Magnetic moments of LuY2Ni2 (Pnnm)

The starting structure is that of Y3Co2 (Pnnm), with Co replaced by Ni, and the Y on one of its sites replaced by Lu.

Method
VASP relaxed the atoms and the lattice in PBE, with PBE PAW potentials (Ni_pv, Y_sv, Lu_3), a 520 eV cutoff, Gaussian smearing of 0.1 eV and 3×2×7 k-points along the computed cell's own vectors. The spins are collinear and spin–orbit coupling is left out, so no moment has an orbital part. An atom's moment is the part within a sphere round it, so the atoms' moments needn't add up to the cell's.

Computing times, on virtual CPUs of a shared Intel Xeon server
Method | k-points | Work | Runs | Total CPU time
PBE (VASP) | 3×2×7 | 1 cell of 20 atoms, relaxed | 7 | 21 h
A total includes any relaxation, mostly from another method's geometry, and further runs for band edges, spin states, other properties or references, whose cells and meshes can differ.

The PBE formation energy is against the pure elements, each relaxed by the same method, and has no fitted corrections. In a test on known compounds, such values lay typically 0.05 eV per atom from measured enthalpies, and over 0.18 in one case of ten. It doesn't show whether the crystal is stable against other compounds.

Results
Net spin moment of the 20-atom cell: PBE gives 0.00 μB
Formation energy: PBE gives −0.378 eV/atom
Volume: PBE gives 22.03 Å³ per atom

In PBE the state given has no atom with a moment of 0.1 μB or more, and no gap or one of under 0.1 eV. Its spins started with sizes of 1.5 μB on Ni. The crystal was first relaxed from a start with parallel spins, and two other patterns of signs were then tried at that geometry. Both ended with much the same moments as the first. An order that wasn't tried may lie lower. The relaxation kept the symmetry of the atoms and their starting spins. Any distortions of under 0.02 Å were then averaged out.

Structure
The crystal is orthorhombic (Pnnm). Its 20-atom cell in JSON:
{"lattice_angstrom": [[9.3821, 0.0, 0.0], [0.0, 12.6718, 0.0], [0.0, 0.0, 3.7054]], "species": ["Ni", "Ni", "Ni", "Ni", "Ni", "Ni", "Ni", "Ni", "Y", "Y", "Y", "Y", "Y", "Y", "Y", "Y", "Lu", "Lu", "Lu", "Lu"], "fractional": [[0.8566, 0.2573, 0.5], [0.6348, 0.9678, 0.0], [0.6434, 0.7573, 0.0], [0.1348, 0.5322, 0.5], [0.3566, 0.2427, 0.0], [0.8652, 0.4678, 0.5], [0.1434, 0.7427, 0.5], [0.3652, 0.0322, 0.0], [0.4487, 0.8665, 0.5], [0.0513, 0.3665, 0.0], [0.317, 0.6372, 0.0], [0.9487, 0.6335, 0.0], [0.683, 0.3628, 0.0], [0.183, 0.1372, 0.5], [0.817, 0.8628, 0.5], [0.5513, 0.1335, 0.5], [0.6367, 0.6032, 0.5], [0.3633, 0.3968, 0.5], [0.8633, 0.1032, 0.0], [0.1367, 0.8968, 0.0]]}

Spin moments in μB, in the same order of atoms:
PBE: 0.00 0.00 0.00 0.00 0.00 0.00 0.00 0.00 0.00 0.00 0.00 0.00 0.00 0.00 0.00 0.00 0.00 0.00 0.00 0.00